Relaxed structures: Sc2Ni2SnTe

Hydrostatic pressure was applied to Sc2Ni2SnTe. The atoms and the lattice relaxed at each pressure.

Sc2Ni2SnTe (R3m), at 3 GPa, relaxed in PBEsol (VASP):
{"group": "R3m", "cell": {"a": 4.244, "c": 20.778}, "sites": [["Ni", "3a", 0, 0, 0.1259], ["Ni", "3a", 0, 0, 0.6244], ["Sc", "3a", 0, 0, 0.2535], ["Sc", "3a", 0, 0, 0.7458], ["Sn", "3a", 0, 0, 0.9993], ["Te", "3a", 0, 0, 0.5011]]}

Sc2Ni2SnTe (R3m), at 6 GPa, relaxed in PBEsol (VASP):
{"group": "R3m", "cell": {"a": 4.211, "c": 20.612}, "sites": [["Ni", "3a", 0, 0, 0.126], ["Ni", "3a", 0, 0, 0.6242], ["Sc", "3a", 0, 0, 0.2533], ["Sc", "3a", 0, 0, 0.746], ["Sn", "3a", 0, 0, 0.9994], ["Te", "3a", 0, 0, 0.5011]]}

Sc2Ni2SnTe (R3m), at 9 GPa, relaxed in PBEsol (VASP):
{"group": "R3m", "cell": {"a": 4.181, "c": 20.464}, "sites": [["Ni", "3a", 0, 0, 0.3759], ["Ni", "3a", 0, 0, 0.8739], ["Sc", "3a", 0, 0, 0.2538], ["Sc", "3a", 0, 0, 0.7469], ["Sn", "3a", 0, 0, 0.0006], ["Te", "3a", 0, 0, 0.499]]}
